Computed properties of Zr2TaAu (P4/mmm)

Zr2TaAu was derived from Zr2MoAu (P4/mmm) by replacing Mo by W, then replacing W by Ta.

Structure relaxed by r2SCAN in the program VASP. Also run on that structure: the hybrid HSE06 (VASP) and RPA@r2SCAN (VASP). Relaxed separately: PBEsol (GPAW).

Computing times, on virtual CPUs of a shared Intel Xeon server
Method | k-points | One run
r2SCAN (VASP) | 10×10×5 | not given
r2SCAN (GPAW) | 10×10×5 | 2.5 min on 2 CPUs
PBEsol (GPAW) | 10×10×5 | 80 s on 2 CPUs
TPSS (Quantum ESPRESSO) | 10×10×5 | not given
HSE06 (VASP) | 10×10×6 | not given
RPA@r2SCAN (VASP) | n/a | not given
One run is the wall time to compute the 4-atom cell from scratch, at fixed geometry with those k-points, plus any analysis of its bands, orbitals and charges, which differs between methods. HSE06 (VASP) takes its exact exchange from every second k-point along each axis. The RPA's time for a cell covers about twenty starts of its program, on the primitive cell and several k-meshes, which count as one run.

The RPA's numerical error is about 5 meV per atom in a crystal with a clear gap and 15 in one without, or at times three times that, so it doesn't resolve smaller differences. HSE06 tends to make a metal's bands too wide and its moments too large, so a GGA is often nearer to measurement. The density of states is a broadened average over interpolated bands, and can be 20% or more from the value at the Fermi level itself.

Property | Method and value
Formation energy (eV/atom) | r2SCAN gives −0.269, PBEsol gives −0.278, RPA@r2SCAN gives −0.226
Volume per atom (Å³) | r2SCAN gives 20.04, PBEsol gives 19.43
Density of states within 0.4 eV of E_F (states/eV per atom) | r2SCAN gives 0.97, HSE06 gives 0.77, PBEsol gives 1.01

It has no band gap in r2SCAN, and the states at the Fermi level are mainly Zr d and Ta d. It has none in HSE06 either. The machine-learned potential SevenNet-l3i5 has no result, as it relaxes the crystal to another structure.

The crystal is tetragonal, P4/mmm (No. 123), with a = 3.407 Å, c = 6.907 Å. Its sites are Zr 2g (0, 0, 0.246); Ta 1c (1/2, 1/2, 0); Au 1d (1/2, 1/2, 1/2).